Relaxed structures: In5PAs4

Films of In5PAs4 were cut with (010) or (100) faces. Each has the bulk's composition, and bare surfaces. Indices refer to the conventional cell of the ordered crystal (Imm2). On the cubic axes of the simpler crystal in which P and As aren't told apart, (010) is of the type {110} and (100) is of the type {110}. The in-plane lattice was held at the bulk's, and all atoms relaxed.

The (010) surface of In5PAs4 (Imm2), 10.7 Å film, relaxed in HSE06 (VASP):
10
Lattice="6.0581 0 0 0 4.2876 0 0 0 21.5481" pbc="T T F"
As 0.091 0 6.261
In 4.839 2.144 6.944
In 1.341 0 8.617
As 2.89 2.144 8.669
P 5.961 0 10.774
In 4.495 2.144 10.774
In 1.341 0 12.931
As 2.89 2.144 12.88
In 4.839 2.144 14.604
As 0.091 0 15.287

The (010) surface of In5PAs4 (Imm2), 10.7 Å film, relaxed in PBEsol (VASP):
10
Lattice="6.0423 0 0 0 4.2795 0 0 0 21.5481" pbc="T T F"
As 0.104 0 6.266
In 4.839 2.14 6.974
In 1.326 0 8.629
As 2.873 2.14 8.676
P 5.937 0 10.774
In 4.48 2.14 10.774
In 1.326 0 12.919
As 2.873 2.14 12.872
In 4.839 2.14 14.574
As 0.104 0 15.282

The (010) surface of In5PAs4 (Imm2), 10.7 Å film, relaxed in r2SCAN (VASP):
10
Lattice="6.0626 0 0 0 4.2931 0 0 0 21.5481" pbc="T T F"
As 0.095 0 6.255
In 4.846 2.147 6.94
In 1.339 0 8.616
As 2.89 2.147 8.665
P 5.962 0 10.774
In 4.495 2.147 10.774
In 1.339 0 12.932
As 2.89 2.147 12.883
In 4.846 2.147 14.608
As 0.095 0 15.293

The (100) surface of In5PAs4 (Imm2), 8.5 Å film, relaxed in HSE06 (VASP):
40
Lattice="6.0581 0 0 0 21.4398 0 0 0 19.406" pbc="T T F"
As 3.004 4.25 6.192
As 3.022 8.598 6.188
As 3.022 12.841 6.188
As 3.004 17.19 6.192
P 3.029 0 6.355
In 4.26 2.101 7.003
In 4.248 6.419 6.968
In 4.319 10.72 7.004
In 4.248 15.021 6.968
In 4.26 19.339 7.003
In 1.637 8.626 8.449
In 1.637 12.814 8.449
In 1.714 0 8.542
In 1.658 4.288 8.476
In 1.658 17.152 8.476
As 0.144 2.128 8.737
As 0.139 6.449 8.697
P 0.149 10.72 8.683
As 0.139 14.991 8.697
As 0.144 19.312 8.737
P 3.178 0 10.723
As 3.168 4.271 10.709
As 3.173 8.592 10.669
As 3.173 12.848 10.669
As 3.168 17.168 10.709
In 4.687 6.432 10.93
In 4.743 10.72 10.864
In 4.687 15.007 10.93
In 4.666 2.094 10.957
In 4.666 19.346 10.957
In 1.29 0 12.402
In 1.219 4.301 12.438
In 1.231 8.619 12.403
In 1.231 12.821 12.403
In 1.219 17.139 12.438
P 0 10.72 13.051
As 6.051 2.121 13.218
As 6.033 6.47 13.214
As 6.033 14.97 13.214
As 6.051 19.318 13.218

The (100) surface of In5PAs4 (Imm2), 8.5 Å film, relaxed in PBEsol (VASP):
40
Lattice="6.0423 0 0 0 21.3877 0 0 0 19.406" pbc="T T F"
As 2.991 4.237 6.187
As 3.008 8.578 6.184
As 3.008 12.81 6.184
As 2.991 17.151 6.187
P 3.012 0 6.356
In 4.24 2.094 7.032
In 4.225 6.402 6.994
In 4.298 10.694 7.03
In 4.225 14.986 6.994
In 4.24 19.294 7.032
In 1.639 8.608 8.45
In 1.639 12.78 8.45
In 1.664 4.279 8.477
In 1.664 17.109 8.477
In 1.719 0 8.551
As 0.153 2.124 8.749
As 0.146 6.435 8.706
P 0.156 10.694 8.689
As 0.146 14.953 8.706
As 0.153 19.264 8.749
P 3.177 0 10.717
As 3.167 4.259 10.7
As 3.174 8.57 10.657
As 3.174 12.818 10.657
As 3.167 17.129 10.7
In 4.685 6.415 10.929
In 4.74 10.694 10.855
In 4.685 14.973 10.929
In 4.66 2.086 10.956
In 4.66 19.302 10.956
In 1.277 0 12.376
In 1.204 4.292 12.412
In 1.219 8.6 12.374
In 1.219 12.788 12.374
In 1.204 17.096 12.412
P 6.033 10.694 13.05
As 6.029 2.116 13.222
As 6.012 6.457 13.219
As 6.012 14.93 13.219
As 6.029 19.272 13.222

The (100) surface of In5PAs4 (Imm2), 8.5 Å film, relaxed in r2SCAN (VASP):
40
Lattice="6.0626 0 0 0 21.4566 0 0 0 19.406" pbc="T T F"
As 3.003 4.252 6.186
As 3.021 8.604 6.181
As 3.021 12.853 6.181
As 3.003 17.205 6.186
P 3.027 0 6.354
In 4.263 2.102 7
In 4.249 6.423 6.962
In 4.321 10.728 6.995
In 4.249 15.033 6.962
In 4.263 19.354 7
In 1.641 8.634 8.448
In 1.641 12.823 8.448
In 1.717 0 8.547
In 1.663 4.291 8.478
In 1.663 17.165 8.478
As 0.146 2.13 8.736
As 0.141 6.454 8.692
P 0.15 10.728 8.676
As 0.141 15.002 8.692
As 0.146 19.326 8.736
P 3.181 0 10.73
As 3.172 4.274 10.714
As 3.178 8.598 10.67
As 3.178 12.859 10.67
As 3.172 17.183 10.714
In 4.695 6.437 10.928
In 4.748 10.728 10.859
In 4.695 15.02 10.928
In 4.672 2.095 10.958
In 4.672 19.362 10.958
In 1.289 0 12.411
In 1.217 4.305 12.444
In 1.231 8.626 12.406
In 1.231 12.831 12.406
In 1.217 17.152 12.444
P 6.059 10.728 13.052
As 6.052 2.124 13.225
As 6.034 6.476 13.22
As 6.034 14.98 13.22
As 6.052 19.332 13.225
